Trigonal CaNiZnF6 from first principles

The starting structure is that of LiCaCoF6 (P-31c), with Co replaced by Ni, and Li replaced by Zn.

VASP relaxed the atoms and the lattice in PBE+U, with PBE PAW potentials (F, Ca_pv, Ni_pv, Zn), a 520 eV cutoff, Gaussian smearing of 0.05 eV, U = 6.2 eV on Ni d and 5×5×2 k-points along the computed cell's own vectors. r2SCAN was run once at that geometry, with no U, from the same starting spins. The spins are collinear and spin–orbit coupling is left out, so no moment has an orbital part. An atom's moment is the part within a sphere round it, so the atoms' moments needn't add up to the cell's. In a test, such moments on V to Ni lay typically 0.2 to 0.4 μB from measured ordered moments. In a test, a search of spin orders like the one below ended with antiparallel spins for three in four known antiferromagnets, and with parallel ones for seven in eight ferromagnets.

Computing times, on virtual CPUs of a shared Intel Xeon server
Method | k-points | Work | Runs | Total CPU time
PBE+U (VASP) | 5×5×2 | 1 cell of 18 atoms, relaxed | 3 | 33 min
r2SCAN (VASP) | 5×5×2 | 1 cell of 18 atoms, fixed geometry | 1 | 43 min
A total includes any relaxation, mostly from another method's geometry, and further runs for band edges, spin states, other properties or references, whose cells and meshes can differ.

The PBE+U formation energy is against the pure elements, each relaxed by the same method but with no U on Ni. It includes the fitted corrections of Wang et al. (2021) that the Materials Project uses: −0.462 eV for each F and −2.541 eV for each Ni. In a test on known compounds, such values lay typically 0.05 eV per atom from measured enthalpies, and over 0.18 in one case of ten. It doesn't show whether the crystal is stable against other compounds.

The crystal is trigonal, P-31c (No. 163), with a = 5.299 Å, c = 9.855 Å. These and the sites are of the conventional cell, and the computed one has 18 atoms.

Element | Site | Position | Spin moment in PBE+U (μB) | Spin moment in r2SCAN (μB)
F | 12i | 0.3535, 0.0050, 0.1375 | 0.02 | 0.03
Ca | 2b | 0, 0, 0 | 0.01 | 0.01
Ni | 2d | 2/3, 1/3, 1/4 | 1.84 | 1.77
Zn | 2c | 1/3, 2/3, 1/4 | 0.00 | 0.00

Net spin moment of the 18-atom cell: PBE+U gives 4.00 μB, r2SCAN gives 4.00 μB
Formation energy: PBE+U gives −3.070 eV/atom
Volume: PBE+U gives 13.32 Å³ per atom

In PBE+U the state given has parallel spins, and a gap at the computed k-points. Its spins started with sizes of 3 μB on Ni. The crystal was first relaxed from a start with parallel spins, and one other pattern of signs was then tried at that geometry. The first state is the one given. The other had antiparallel spins that cancel, and lay within 1 meV per atom of Ni of it, above or below. So small a difference leaves the true order open. The relaxation kept the symmetry of the atoms and their starting spins. Any distortions of under 0.02 Å were then averaged out.